Crystal record: TiW2NbSe8 (P-6m2)

The starting structure is that of NbWSe4 (P-6m2), with 1/2 of the Nb replaced by Ti in one ordered arrangement.

We optimised the atoms and lattice with plane-wave r2SCAN+rVV10 in our DFT code, keeping the symmetry. We then ran the hybrid HSE06 (our DFT code) and the hybrid N12-SX (VASP) on the result. For comparison we relaxed it with rVV10 (our DFT code).

Computing times, on virtual CPUs of a shared AMD EPYC server
Method | k-points | One run
r2SCAN+rVV10 (our DFT code) | 11×11×1 | 79 s on 1 CPU
r2SCAN+rVV10 (VASP) | 11×11×1 | not given
rVV10 (our DFT code) | 11×11×1 | 45 s on 1 CPU
r2SCAN (our DFT code) | 11×11×1 | 60 s on 1 CPU
HSE06 (our DFT code) | 10×10×1 | 62 s on 6 CPUs
N12-SX (VASP) | 10×10×1 | not given
One run is the wall time to compute the 12-atom cell from scratch, at fixed geometry with those k-points, plus any analysis of its bands, orbitals and charges, which differs between methods. N12-SX (VASP) takes its exact exchange from every second k-point along each axis.

HSE06 tends to make a metal's bands too wide and its moments too large, so a GGA is often nearer to measurement. N12-SX tends to make a metal's bands too wide and its moments too large, so a GGA is often nearer to measurement. N12-SX is a screened hybrid of the Minnesota family, on a nonseparable gradient form that was fitted to molecules and solids. The density of states is a broadened average over interpolated bands, and can be 20% or more from the value at the Fermi level itself.

The crystal is hexagonal, P-6m2 (No. 187), with a = 3.382 Å, c = 25.964 Å. Its sites are Ti 1f (2/3, 1/3, 1/2); Se 2g (0, 0, 0.0651), 2i (2/3, 1/3, 0.1874), 2g (0, 0, 0.4374), 2i (2/3, 1/3, 0.3134); Nb 1e (2/3, 1/3, 0); W 2g (0, 0, 0.2504).

Property | Method and value
Formation energy (eV/atom) | r2SCAN+rVV10 gives −0.831, rVV10 gives −0.655
Bulk modulus (GPa) | rVV10 gives 48
Density of states within 0.4 eV of E_F (states/eV per atom) | r2SCAN+rVV10 gives 0.33, rVV10 gives 0.39, HSE06 gives 0.24, N12-SX gives 0.22
Shear modulus (GPa) | rVV10 gives 25

The tight-binding model GFN1-xTB disagrees on the density of states within 0.4 eV of E_F, giving 0.56 states/eV per atom.

At 0 K, rVV10 finds no imaginary vibration at the zone centre.